Relaxed structures: SrTiSn3

Films of SrTiSn3 with (11-20) faces were cut to different thicknesses. Each has the bulk's composition, and bare surfaces. Indices refer to the conventional cell of the ordered crystal (P63/mmc). The in-plane lattice was held at the bulk's, and all atoms relaxed.

SrTiSn3 (P63/mmc), relaxed in PBEsol:
{"group": "P6_3/mmc", "cell": {"a": 6.902, "c": 6.218}, "sites": [["Sn", "6h", 0.1913, 0.3825, 0.25], ["Sr", "2d", "1/3", "2/3", 0.75], ["Ti", "2a", 0, 0, 0]]}

The (11-20) surface of SrTiSn3 (P63/mmc), 3.5 Å film, relaxed in r2SCAN:
10
Lattice="6.3603 0 0 0 12.0217 0 0 0 15.9442" pbc="T T F"
Sn 4.77 0.929 6.442
Sn 1.59 11.093 6.442
Sr 1.59 2.172 7.972
Sn 4.77 3.583 7.972
Ti 0 6.011 7.972
Ti 3.18 6.011 7.972
Sn 1.59 8.439 7.972
Sr 4.77 9.85 7.972
Sn 4.77 0.929 9.502
Sn 1.59 11.093 9.502

The (11-20) surface of SrTiSn3 (P63/mmc), 3.5 Å film, relaxed in PBEsol:
10
Lattice="6.2181 0 0 0 11.9551 0 0 0 15.9442" pbc="T T F"
Sn 4.664 0.878 6.449
Sn 1.555 11.077 6.449
Sr 1.555 2.204 7.972
Sn 4.664 3.563 7.972
Ti 0 5.978 7.972
Ti 3.109 5.978 7.972
Sn 1.555 8.392 7.972
Sr 4.664 9.751 7.972
Sn 4.664 0.878 9.495
Sn 1.555 11.077 9.495

The (11-20) surface of SrTiSn3 (P63/mmc), 6.9 Å film, relaxed in r2SCAN:
20
Lattice="6.3603 0 0 0 12.0217 0 0 0 19.4013" pbc="T T F"
Sn 4.77 1.013 6.39
Sn 1.59 11.008 6.39
Sn 4.77 3.775 7.522
Sn 1.59 8.247 7.522
Sr 1.59 2.101 8.112
Sr 4.77 9.92 8.112
Ti 0 6.011 8.223
Ti 3.18 6.011 8.223
Sn 4.77 1.16 9.268
Sn 1.59 10.861 9.268
Sn 1.59 4.85 10.133
Sn 4.77 7.171 10.133
Ti 0 0 11.178
Ti 3.18 0 11.178
Sr 4.77 3.91 11.289
Sr 1.59 8.112 11.289
Sn 1.59 2.236 11.88
Sn 4.77 9.786 11.88
Sn 1.59 4.997 13.011
Sn 4.77 7.024 13.011

The (11-20) surface of SrTiSn3 (P63/mmc), 6.9 Å film, relaxed in PBEsol:
20
Lattice="6.2181 0 0 0 11.9551 0 0 0 19.4013" pbc="T T F"
Sn 4.664 0.933 6.422
Sn 1.555 11.022 6.422
Sn 4.664 3.709 7.535
Sn 1.555 8.246 7.535
Ti 0 5.978 8.135
Ti 3.109 5.978 8.135
Sr 1.555 2.119 8.166
Sr 4.664 9.837 8.166
Sn 4.664 1.089 9.303
Sn 1.555 10.866 9.303
Sn 1.555 4.889 10.099
Sn 4.664 7.067 10.099
Sr 4.664 3.859 11.235
Sr 1.555 8.096 11.235
Ti 0 0 11.266
Ti 3.109 0 11.266
Sn 1.555 2.269 11.866
Sn 4.664 9.687 11.866
Sn 1.555 5.045 12.979
Sn 4.664 6.911 12.979

The (11-20) surface of SrTiSn3 (P63/mmc), 10.4 Å film, relaxed in r2SCAN:
30
Lattice="6.3603 0 0 0 12.0217 0 0 0 22.8584" pbc="T T F"
Sn 4.77 0.987 6.452
Sn 1.59 11.035 6.452
Sn 4.77 3.708 7.616
Sn 1.59 8.314 7.616
Sr 1.59 2.056 8.015
Sr 4.77 9.965 8.015
Ti 0 6.011 8.115
Ti 3.18 6.011 8.115
Sn 4.77 1.134 9.368
Sn 1.59 10.888 9.368
Sn 1.59 4.836 9.967
Sn 4.77 7.186 9.967
Ti 0 0 11.429
Ti 3.18 0 11.429
Sn 1.59 2.265 11.429
Sr 4.77 4.01 11.429
Sr 1.59 8.012 11.429
Sn 4.77 9.757 11.429
Sn 1.59 4.836 12.891
Sn 4.77 7.186 12.891
Sn 4.77 1.134 13.49
Sn 1.59 10.888 13.49
Ti 0 6.011 14.743
Ti 3.18 6.011 14.743
Sr 1.59 2.056 14.843
Sr 4.77 9.965 14.843
Sn 4.77 3.708 15.243
Sn 1.59 8.314 15.243
Sn 4.77 0.987 16.406
Sn 1.59 11.035 16.406

The (11-20) surface of SrTiSn3 (P63/mmc), 10.4 Å film, relaxed in PBEsol:
30
Lattice="6.2181 0 0 0 11.9551 0 0 0 22.8584" pbc="T T F"
Sn 4.664 0.936 6.47
Sn 1.555 11.019 6.47
Sn 4.664 3.669 7.643
Sn 1.555 8.286 7.643
Sr 1.555 2.065 8.065
Ti 0 5.978 8.083
Ti 3.109 5.978 8.083
Sr 4.664 9.89 8.065
Sn 4.664 1.106 9.383
Sn 1.555 10.849 9.383
Sn 1.555 4.842 9.974
Sn 4.664 7.113 9.974
Ti 0 0 11.429
Ti 3.109 0 11.429
Sn 1.555 2.265 11.429
Sr 4.664 3.963 11.429
Sr 1.555 7.992 11.429
Sn 4.664 9.691 11.429
Sn 1.555 4.842 12.885
Sn 4.664 7.113 12.885
Sn 4.664 1.106 13.476
Sn 1.555 10.849 13.476
Sr 1.555 2.065 14.793
Ti 0 5.978 14.776
Ti 3.109 5.978 14.776
Sr 4.664 9.89 14.793
Sn 4.664 3.669 15.216
Sn 1.555 8.286 15.216
Sn 4.664 0.936 16.388
Sn 1.555 11.019 16.388

The (11-20) surface of SrTiSn3 (P63/mmc), 13.8 Å film, relaxed in r2SCAN:
40
Lattice="6.3603 0 0 0 12.0217 0 0 0 26.3155" pbc="T T F"
Sn 4.77 0.963 6.401
Sn 1.59 11.058 6.401
Sn 4.77 3.711 7.578
Sn 1.59 8.31 7.578
Sr 1.59 2.073 8.034
Sr 4.77 9.948 8.034
Ti 0 6.011 8.133
Ti 3.18 6.011 8.133
Sn 4.77 1.141 9.313
Sn 1.59 10.881 9.313
Sn 1.59 4.848 10.021
Sn 4.77 7.174 10.021
Sr 4.77 3.995 11.346
Sr 1.59 8.027 11.346
Ti 0 0 11.36
Ti 3.18 0 11.36
Sn 1.59 2.284 11.474
Sn 4.77 9.738 11.474
Sn 1.59 4.877 12.955
Sn 4.77 7.144 12.955
Sn 4.77 1.133 13.36
Sn 1.59 10.888 13.36
Sn 4.77 3.727 14.841
Sn 1.59 8.295 14.841
Sr 1.59 2.016 14.97
Ti 0 6.011 14.955
Ti 3.18 6.011 14.955
Sr 4.77 10.006 14.97
Sn 4.77 1.163 16.295
Sn 1.59 10.859 16.295
Sn 1.59 4.87 17.003
Sn 4.77 7.152 17.003
Ti 0 0 18.183
Ti 3.18 0 18.183
Sr 4.77 3.938 18.281
Sr 1.59 8.084 18.281
Sn 1.59 2.3 18.737
Sn 4.77 9.722 18.737
Sn 1.59 5.047 19.914
Sn 4.77 6.974 19.914

The (11-20) surface of SrTiSn3 (P63/mmc), 13.8 Å film, relaxed in PBEsol:
40
Lattice="6.2181 0 0 0 11.9551 0 0 0 26.3155" pbc="T T F"
Sn 4.664 0.918 6.431
Sn 1.555 11.038 6.431
Sn 4.664 3.673 7.618
Sn 1.555 8.283 7.618
Sr 1.555 2.075 8.092
Ti 0 5.978 8.11
Ti 3.109 5.978 8.11
Sr 4.664 9.88 8.092
Sn 4.664 1.116 9.339
Sn 1.555 10.84 9.339
Sn 1.555 4.84 10.018
Sn 4.664 7.115 10.018
Ti 0 0 11.377
Ti 3.109 0 11.377
Sr 4.664 3.963 11.354
Sr 1.555 7.992 11.354
Sn 1.555 2.277 11.487
Sn 4.664 9.678 11.487
Sn 1.555 4.859 12.95
Sn 4.664 7.097 12.95
Sn 4.664 1.119 13.365
Sn 1.555 10.836 13.365
Sn 4.664 3.7 14.828
Sn 1.555 8.255 14.828
Ti 0 5.978 14.939
Ti 3.109 5.978 14.939
Sr 1.555 2.014 14.961
Sr 4.664 9.941 14.961
Sn 4.664 1.137 16.298
Sn 1.555 10.818 16.298
Sn 1.555 4.862 16.976
Sn 4.664 7.093 16.976
Ti 0 0 18.206
Ti 3.109 0 18.206
Sr 4.664 3.903 18.223
Sr 1.555 8.052 18.223
Sn 1.555 2.305 18.698
Sn 4.664 9.65 18.698
Sn 1.555 5.06 19.885
Sn 4.664 6.895 19.885
